Relaxed structures: Ta4W

In Ta4W, every Ta atom was replaced by V, Zr or Hf. Each began in the structure of Ta4W, and the atoms and the lattice relaxed within its symmetry.

Ta4W (I4/m), relaxed in HSE12s (our DFT code):
{"group": "I4/m", "cell": {"a": 7.368, "c": 3.249}, "sites": [["Ta", "8h", 0.0922, 0.7097, 0.5], ["W", "2a", 0, 0, 0]]}

Hf4W (I4/m), relaxed in r2SCAN+SOC (our DFT code):
{"group": "I4/m", "cell": {"a": 7.831, "c": 3.408}, "sites": [["Hf", "8h", 0.0891, 0.7266, 0.5], ["W", "2a", 0, 0, 0]]}

Hf4W (I4/m), relaxed in HSE12s (our DFT code):
{"group": "I4/m", "cell": {"a": 7.942, "c": 3.414}, "sites": [["Hf", "8h", 0.0883, 0.7308, 0.5], ["W", "2a", 0, 0, 0]]}

Hf4W (I4/m), relaxed in LDA (SIESTA):
{"group": "I4/m", "cell": {"a": 7.618, "c": 3.34}, "sites": [["Hf", "8h", 0.0899, 0.723, 0.5], ["W", "2a", 0, 0, 0]]}
